Relaxed structures: MoPd6Al

One point defect at a time was put into MoPd6Al: Al vacancy; Mo vacancy; Pd vacancy (next to 4 Al and 8 Pd). The perfect cell has 32 atoms. Its lattice was held, and the atoms relaxed.

MoPd6Al (P4/mmm), spin-polarized, relaxed in PBEsol:
{"group": "P4/mmm", "cell": {"a": 3.857, "c": 7.756}, "sites": [["Al", "1b", 0, 0, 0.5], ["Mo", "1a", 0, 0, 0], ["Pd", "1c", 0.5, 0.5, 0], ["Pd", "1d", 0.5, 0.5, 0.5], ["Pd", "4i", 0, 0.5, 0.2473]]}

A neutral Al vacancy in MoPd6Al (P4/mmm), 32-atom cell, spin-polarized, relaxed in PBEsol:
{"group": "I4/mmm", "cell": {"a": 7.714, "c": 15.512}, "sites": [["Al", "2b", 0, 0, 0.5], ["Al", "4c", 0, 0.5, 0], ["Mo", "4d", 0, 0.5, 0.25], ["Mo", "4e", 0, 0, 0.2464], ["Pd", "8f", 0.25, 0.25, 0.25], ["Pd", "8h", 0.2469, 0.2469, 0.5], ["Pd", "16n", 0, 0.2492, 0.3727], ["Pd", "16n", 0, 0.2505, 0.126]]}

A neutral Mo vacancy in MoPd6Al (P4/mmm), 32-atom cell, spin-polarized, relaxed in PBEsol:
{"group": "I4/mmm", "cell": {"a": 7.714, "c": 15.512}, "sites": [["Al", "4d", 0, 0.5, 0.25], ["Al", "4e", 0, 0, 0.2463], ["Mo", "2b", 0, 0, 0.5], ["Mo", "4c", 0, 0.5, 0], ["Pd", "8f", 0.25, 0.25, 0.25], ["Pd", "8h", 0.2498, 0.2498, 0], ["Pd", "16n", 0, 0.2488, 0.3768], ["Pd", "16n", 0, 0.2535, 0.1246]]}

A neutral Pd vacancy (next to 4 Al and 8 Pd) in MoPd6Al (P4/mmm), 32-atom cell, spin-polarized, relaxed in PBEsol:
{"group": "I4/mmm", "cell": {"a": 7.714, "c": 15.512}, "sites": [["Al", "8h", 0.2489, 0.2489, 0.5], ["Mo", "8f", 0.25, 0.25, 0.25], ["Pd", "2a", 0, 0, 0], ["Pd", "4c", 0, 0.5, 0], ["Pd", "4d", 0, 0.5, 0.25], ["Pd", "4e", 0, 0, 0.252], ["Pd", "16n", 0, 0.2487, 0.3766], ["Pd", "16n", 0, 0.2504, 0.1268]]}
